Relaxed structures: In4As3Sb

One point defect at a time was put into In4As3Sb: In vacancy (next to 2 As and 2 Sb); Sb vacancy. The perfect cell has 32 atoms. Its lattice was held, and the atoms relaxed.

A neutral In vacancy (next to 2 As and 2 Sb) in In4As3Sb (P-4m2), 32-atom cell, relaxed in r2SCAN:
{"group": "Imm2", "cell": {"a": 8.809, "b": 8.809, "c": 24.856}, "sites": [["As", "4c", 0.2478, 0.5, 0.4996], ["As", "4c", 0.2485, 0, 0.4984], ["As", "4d", 0, 0.2466, 0.6227], ["As", "4d", 0, 0.2477, 0.88], ["As", "4d", 0, 0.2502, 0.1196], ["As", "4d", 0, 0.2704, 0.372], ["In", "2a", 0, 0, 0.0585], ["In", "2a", 0, 0, 0.326], ["In", "2a", 0, 0, 0.5595], ["In", "2a", 0, 0, 0.8167], ["In", "2b", 0, 0.5, 0.0581], ["In", "2b", 0, 0.5, 0.5617], ["In", "2b", 0, 0.5, 0.8209], ["In", "8e", 0.2385, 0.2507, 0.4372], ["In", "8e", 0.2467, 0.263, 0.1822], ["Sb", "4c", 0.204, 0.5, 0.2591], ["Sb", "4c", 0.2455, 0, 0.2495]]}

A neutral In vacancy (next to 2 As and 2 Sb) in In4As3Sb (P-4m2), 32-atom cell, relaxed in PBEsol:
{"group": "Imm2", "cell": {"a": 8.775, "b": 8.775, "c": 24.726}, "sites": [["As", "4c", 0.2466, 0, 0.4995], ["As", "4c", 0.2471, 0.5, 0.4975], ["As", "4d", 0, 0.2229, 0.3689], ["As", "4d", 0, 0.2489, 0.1192], ["As", "4d", 0, 0.2526, 0.8799], ["As", "4d", 0, 0.2549, 0.6241], ["In", "2a", 0, 0, 0.0569], ["In", "2a", 0, 0, 0.5627], ["In", "2a", 0, 0, 0.8206], ["In", "2b", 0, 0.5, 0.0581], ["In", "2b", 0, 0.5, 0.3278], ["In", "2b", 0, 0.5, 0.5595], ["In", "2b", 0, 0.5, 0.8166], ["In", "8e", 0.2361, 0.2487, 0.4364], ["In", "8e", 0.2448, 0.2323, 0.1828], ["Sb", "4c", 0.1938, 0, 0.2628], ["Sb", "4c", 0.2431, 0.5, 0.2489]]}

A neutral Sb vacancy in In4As3Sb (P-4m2), 32-atom cell, relaxed in r2SCAN:
{"group": "I-4m2", "cell": {"a": 8.809, "c": 24.856}, "sites": [["As", "2a", 0, 0, 0], ["As", "2b", 0, 0, 0.5], ["As", "4f", 0, 0.5, 0.5046], ["As", "16j", 0.2437, 0.2549, 0.1229], ["In", "8i", 0, 0.2436, 0.5639], ["In", "8i", 0, 0.2473, 0.8191], ["In", "8i", 0, 0.2528, 0.0589], ["In", "8i", 0, 0.2789, 0.3117], ["Sb", "2d", 0, 0.5, 0.75], ["Sb", "4e", 0, 0, 0.2515]]}

A neutral Sb vacancy in In4As3Sb (P-4m2), 32-atom cell, relaxed in PBEsol:
{"group": "I-4m2", "cell": {"a": 8.775, "c": 24.726}, "sites": [["As", "2a", 0, 0, 0], ["As", "2b", 0, 0, 0.5], ["As", "4f", 0, 0.5, 0.5053], ["As", "16j", 0.2429, 0.2565, 0.1237], ["In", "8i", 0, 0.2425, 0.5647], ["In", "8i", 0, 0.2455, 0.8194], ["In", "8i", 0, 0.2535, 0.0589], ["In", "8i", 0, 0.2864, 0.3093], ["Sb", "2d", 0, 0.5, 0.75], ["Sb", "4e", 0, 0, 0.2527]]}
